Relaxed structures: SrAs2O6

Films of SrAs2O6 with (10-11) faces were cut to different thicknesses. Each has the bulk's composition, and bare surfaces. The in-plane lattice was held at the bulk's, and all atoms relaxed.

SrAs2O6 (P63/mcm), relaxed in HSE06:
{"group": "P6_3/mcm", "cell": {"a": 4.854, "c": 10.926}, "sites": [["As", "4d", "1/3", "2/3", 0], ["O", "12k", 0, 0.3829, 0.0942], ["Sr", "2a", 0, 0, 0.25]]}

SrAs2O6 (P63/mcm), relaxed in PBEsol:
{"group": "P6_3/mcm", "cell": {"a": 4.882, "c": 10.86}, "sites": [["As", "4d", "1/3", "2/3", 0], ["O", "12k", 0, 0.3824, 0.0964], ["Sr", "2a", 0, 0, 0.25]]}

SrAs2O6 (P63/mcm), relaxed in r2SCAN:
{"group": "P6_3/mcm", "cell": {"a": 4.868, "c": 10.924}, "sites": [["As", "4d", "1/3", "2/3", 0], ["O", "12k", 0, 0.3826, 0.095], ["Sr", "2a", 0, 0, 0.25]]}

SrAs2O6 (P63/mcm), relaxed in r2SCAN+D3(BJ):
{"group": "P6_3/mcm", "cell": {"a": 4.857, "c": 10.858}, "sites": [["As", "4d", "1/3", "2/3", 0], ["O", "12k", 0, 0.3826, 0.0955], ["Sr", "2a", 0, 0, 0.25]]}

The (10-11) surface of SrAs2O6 (P63/mcm), 3.9 Å film, relaxed in HSE06:
18
Lattice="11.9555 0.0246 0 -0.9952 4.751 0 0 0 16.7728" pbc="T T F"
O 3.719 2.271 6.334
O 5.601 4.604 6.546
As 4.593 3.434 7.058
O 10.432 3.713 7.21
O 10.106 1.21 7.573
O 0.854 2.799 7.815
Sr 2.343 0.85 8.196
As 11.246 2.39 8.21
O 3.536 4.199 8.312
O 5.418 2.636 8.461
Sr 7.606 1.234 8.577
As 9.664 4.469 8.563
O 8.1 4.036 8.958
O -0.156 0.875 9.2
O 10.478 3.146 9.563
As 4.361 3.401 9.715
O 3.353 2.231 10.227
O 5.235 4.564 10.439

The (10-11) surface of SrAs2O6 (P63/mcm), 3.9 Å film, relaxed in PBEsol:
18
Lattice="11.907 0 0 -1.001 4.7787 0 0 0 16.7728" pbc="T T F"
O 3.668 2.263 6.329
O 5.569 4.621 6.519
As 4.556 3.44 7.047
O 10.398 3.716 7.187
O 10.042 1.197 7.565
O 0.885 2.835 7.846
Sr 2.343 0.871 8.227
As 11.209 2.386 8.22
O 3.499 4.231 8.318
Sr 7.562 1.204 8.546
O 5.405 2.623 8.455
As 9.602 4.467 8.552
O 8.019 4.018 8.927
O -0.137 0.878 9.208
O 10.413 3.138 9.586
As 4.348 3.414 9.726
O 3.335 2.233 10.254
O 5.236 4.59 10.444

The (10-11) surface of SrAs2O6 (P63/mcm), 3.9 Å film, relaxed in r2SCAN:
18
Lattice="11.9593 0.0184 0 -0.998 4.7644 0 0 0 16.7728" pbc="T T F"
O 3.699 2.268 6.339
O 5.592 4.61 6.528
As 4.583 3.437 7.051
O 10.463 3.73 7.202
O 10.113 1.215 7.557
O 0.875 2.822 7.866
Sr 2.348 0.836 8.218
As 11.258 2.394 8.225
O 3.532 4.219 8.316
O 5.422 2.63 8.456
As 9.655 4.474 8.548
Sr 7.604 1.248 8.555
O 8.079 4.027 8.907
O -0.161 0.87 9.216
O 10.45 3.137 9.571
As 4.37 3.412 9.722
O 3.362 2.239 10.245
O 5.255 4.581 10.434

The (10-11) surface of SrAs2O6 (P63/mcm), 3.9 Å film, relaxed in r2SCAN+D3(BJ):
18
Lattice="11.895 0.0103 0 -0.9959 4.7542 0 0 0 16.7728" pbc="T T F"
O 3.687 2.26 6.331
O 5.58 4.6 6.536
As 4.567 3.427 7.051
O 10.397 3.715 7.201
O 10.048 1.203 7.562
O 0.876 2.818 7.849
Sr 2.337 0.825 8.199
As 11.199 2.381 8.22
O 3.511 4.211 8.311
O 5.39 2.616 8.462
Sr 7.56 1.249 8.574
As 9.597 4.456 8.553
O 8.025 4.009 8.924
O -0.151 0.87 9.211
O 10.399 3.123 9.571
As 4.334 3.4 9.722
O 3.32 2.228 10.236
O 5.213 4.567 10.442

The (10-11) surface of SrAs2O6 (P63/mcm), 5.9 Å film, relaxed in HSE06:
27
Lattice="11.9555 0.0246 0 -0.9952 4.751 0 0 0 18.7429" pbc="T T F"
O 4.605 2.249 6.53
O 0.684 2.927 6.767
Sr 2.592 0.746 7.165
O 6.002 4.752 7.226
O 10.151 3.676 7.309
As 4.991 3.499 7.516
As 11.411 2.483 7.809
O 10.112 1.226 8.072
O 3.469 4.014 8.223
O 0.482 1.043 8.397
As 10.142 4.657 8.782
O 5.445 3.006 9.181
O -0.557 3.371 9.328
Sr 7.536 1.209 9.371
O 3.121 1.662 9.415
O 8.73 3.694 9.562
As 3.766 3.321 9.961
O 2.109 3.864 10.346
O 11.131 0.66 10.52
O 5.171 0.191 10.671
As 3.476 0.821 10.934
As 8.948 4.328 11.227
O 4.151 2.42 11.434
O 8.515 0.32 11.517
Sr 0.295 2.745 11.578
O 2.163 0.757 11.976
O 9.804 3.338 12.212

The (10-11) surface of SrAs2O6 (P63/mcm), 5.9 Å film, relaxed in PBEsol:
27
Lattice="11.907 0 0 -1.001 4.7787 0 0 0 18.7429" pbc="T T F"
O 4.62 2.209 6.568
O 0.739 2.98 6.772
Sr 2.619 0.728 7.204
O 6.022 4.754 7.214
O 10.11 3.693 7.253
As 5.003 3.497 7.532
As 11.381 2.492 7.785
O 10.045 1.224 8.034
O 3.461 4.042 8.23
O 0.498 1.064 8.391
As 10.075 4.67 8.752
O 5.468 3.036 9.232
O -0.565 3.403 9.328
Sr 7.511 1.163 9.371
O 3.104 1.677 9.415
O 8.631 3.698 9.511
As 3.756 3.347 9.991
O 2.067 3.887 10.352
O 11.066 0.647 10.513
O 5.166 0.202 10.709
As 3.433 0.827 10.958
As 8.872 4.307 11.211
O 8.435 0.271 11.529
O 4.116 2.437 11.49
Sr 0.259 2.728 11.539
O 2.078 0.767 11.97
O 9.739 3.281 12.174

The (10-11) surface of SrAs2O6 (P63/mcm), 5.9 Å film, relaxed in r2SCAN:
27
Lattice="11.9593 0.0184 0 -0.998 4.7644 0 0 0 18.7429" pbc="T T F"
O 4.646 2.215 6.562
O 0.72 2.955 6.79
Sr 2.607 0.73 7.178
O 6.048 4.739 7.21
O 10.172 3.705 7.288
As 5.026 3.494 7.52
As 11.428 2.501 7.813
O 10.106 1.24 8.061
O 3.493 4.036 8.211
O 0.489 1.062 8.424
As 10.132 4.676 8.778
O 5.473 3.03 9.213
O -0.568 3.391 9.342
Sr 7.541 1.194 9.371
O 3.126 1.678 9.401
O 8.698 3.706 9.53
As 3.77 3.344 9.965
O 2.095 3.885 10.319
O 11.106 0.657 10.532
O 5.174 0.207 10.682
As 3.457 0.831 10.93
As 8.922 4.31 11.223
O 8.484 0.276 11.533
O 4.124 2.439 11.455
Sr 0.288 2.731 11.565
O 2.121 0.762 11.953
O 9.783 3.291 12.181

The (10-11) surface of SrAs2O6 (P63/mcm), 5.9 Å film, relaxed in r2SCAN+D3(BJ):
27
Lattice="11.895 0.0103 0 -0.9959 4.7542 0 0 0 18.7429" pbc="T T F"
O 4.632 2.201 6.556
O 0.717 2.944 6.796
Sr 2.59 0.728 7.172
O 6.033 4.728 7.199
O 10.11 3.693 7.297
As 5.012 3.484 7.51
As 11.363 2.488 7.823
O 10.039 1.231 8.073
O 3.479 4.027 8.199
O 0.486 1.061 8.439
As 10.068 4.659 8.791
O 5.456 3.022 9.204
Sr 7.5 1.187 9.371
O 3.11 1.673 9.391
O -0.57 3.384 9.352
O 8.635 3.688 9.539
As 3.754 3.336 9.952
O 2.079 3.876 10.304
O 11.038 0.648 10.544
O 5.156 0.208 10.67
As 3.439 0.828 10.92
As 8.856 4.289 11.233
O 4.103 2.435 11.445
O 8.418 0.264 11.544
Sr 0.286 2.727 11.571
O 2.107 0.754 11.947
O 9.719 3.267 12.187

The (10-11) surface of SrAs2O6 (P63/mcm), 7.9 Å film, relaxed in HSE06:
36
Lattice="11.9555 0.0246 0 -0.9952 4.751 0 0 0 20.713" pbc="T T F"
O 4.35 2.266 6.222
O 6.742 0.051 6.829
O 0.65 2.755 6.982
As 4.821 3.502 7.188
Sr 2.449 0.806 7.259
O 10.196 3.644 7.642
As 11.43 2.415 8.117
O 3.347 3.9 8.089
O 10.154 1.175 8.359
O 0.507 1 8.784
O 5.48 2.951 8.751
Sr 7.596 1.444 8.857
As 10.174 4.594 9.164
O 3.289 1.647 9.491
O -0.489 3.3 9.629
As 3.942 3.315 9.76
O 8.722 3.717 9.799
O 5.539 0.208 10.197
O 2.405 3.935 10.516
O 11.177 0.451 10.914
As 4.002 0.829 10.953
O 8.433 0.844 11.084
O 4.655 2.496 11.222
As 8.73 4.325 11.549
Sr 0.348 2.699 11.856
O 7.437 3.144 11.929
O 2.464 1.193 11.962
O 9.745 2.993 12.354
O 4.596 0.243 12.624
As 8.469 1.754 12.596
O 9.703 0.524 13.071
As 3.122 0.642 13.525
Sr 5.495 3.337 13.454
O 7.293 1.388 13.731
O 1.202 4.093 13.884
O 3.594 1.877 14.491

The (10-11) surface of SrAs2O6 (P63/mcm), 7.9 Å film, relaxed in PBEsol:
36
Lattice="11.907 0 0 -1.001 4.7787 0 0 0 20.713" pbc="T T F"
O 4.353 2.261 6.207
O 6.739 0.062 6.813
O 0.694 2.786 6.968
As 4.818 3.519 7.171
Sr 2.463 0.818 7.264
O 10.154 3.653 7.608
As -0.506 2.416 8.1
O 3.315 3.916 8.074
O 10.096 1.166 8.346
O 0.534 1.018 8.781
O 5.491 2.968 8.758
Sr 7.562 1.432 8.871
As 10.126 4.603 9.154
O 3.263 1.645 9.475
O -0.472 3.329 9.633
As 3.925 3.327 9.755
O 8.661 3.71 9.787
O 5.54 0.207 10.2
O 2.363 3.942 10.513
O 11.149 0.439 10.926
As 3.978 0.823 10.958
O 8.375 0.82 11.08
O 4.64 2.504 11.238
As 8.683 4.325 11.559
Sr 0.341 2.717 11.842
O 7.368 3.132 11.932
O 2.412 1.182 11.955
O 9.714 2.983 12.367
O 4.588 0.234 12.639
As 8.409 1.734 12.613
O 9.656 0.497 13.105
Sr 5.44 3.332 13.449
As 3.085 0.63 13.542
O 7.209 1.364 13.745
O 1.164 4.088 13.9
O 3.55 1.889 14.506

The (10-11) surface of SrAs2O6 (P63/mcm), 7.9 Å film, relaxed in r2SCAN:
36
Lattice="11.9593 0.0184 0 -0.998 4.7644 0 0 0 20.713" pbc="T T F"
O 4.377 2.238 6.234
O 6.762 0.036 6.807
O 0.693 2.785 6.999
As 4.841 3.497 7.181
Sr 2.464 0.773 7.267
O 10.227 3.674 7.627
As -0.501 2.414 8.122
O 3.356 3.91 8.08
O 10.163 1.191 8.358
O 0.528 1.02 8.807
O 5.506 2.965 8.764
Sr 7.597 1.438 8.851
As 10.183 4.614 9.165
O 3.294 1.648 9.478
O -0.479 3.323 9.642
As 3.948 3.323 9.76
O 8.723 3.72 9.782
O 5.551 0.211 10.207
O 2.393 3.94 10.506
O 11.18 0.449 10.931
As 3.996 0.828 10.953
O 8.423 0.828 11.071
O 4.65 2.503 11.235
As 8.722 4.319 11.548
O 2.438 1.185 11.949
Sr 0.347 2.713 11.862
O 7.416 3.131 11.906
O 9.74 2.978 12.355
O 4.588 0.24 12.633
As 8.445 1.736 12.591
O 9.676 0.495 13.086
Sr 5.48 3.378 13.446
As 3.103 0.653 13.532
O 7.251 1.365 13.714
O 1.182 4.115 13.906
O 3.567 1.912 14.479

The (10-11) surface of SrAs2O6 (P63/mcm), 7.9 Å film, relaxed in r2SCAN+D3(BJ):
36
Lattice="11.895 0.0103 0 -0.9959 4.7542 0 0 0 20.713" pbc="T T F"
O 4.37 2.217 6.248
O 6.749 0.027 6.806
O 0.704 2.782 7
As 4.83 3.482 7.188
Sr 2.458 0.756 7.266
O 10.178 3.665 7.627
As -0.49 2.414 8.125
O 3.346 3.903 8.081
O 10.11 1.185 8.361
O 0.537 1.024 8.815
Sr 7.56 1.426 8.85
O 5.491 2.96 8.774
As 10.13 4.6 9.169
O 3.278 1.641 9.473
O -0.47 3.32 9.645
As 3.929 3.313 9.762
O 8.672 3.703 9.779
O 5.528 0.209 10.213
O 2.371 3.927 10.5
O 11.122 0.443 10.934
As 3.97 0.823 10.951
O 8.369 0.816 11.068
O 4.62 2.495 11.24
As 8.668 4.3 11.544
O 2.407 1.176 11.939
Sr 0.339 2.71 11.863
O 7.362 3.112 11.898
O 9.684 2.961 12.352
O 4.553 0.233 12.632
As 8.388 1.722 12.588
O 9.616 0.481 13.085
Sr 5.441 3.38 13.447
As 3.069 0.654 13.525
O 7.195 1.354 13.712
O 1.149 4.109 13.907
O 3.529 1.919 14.465
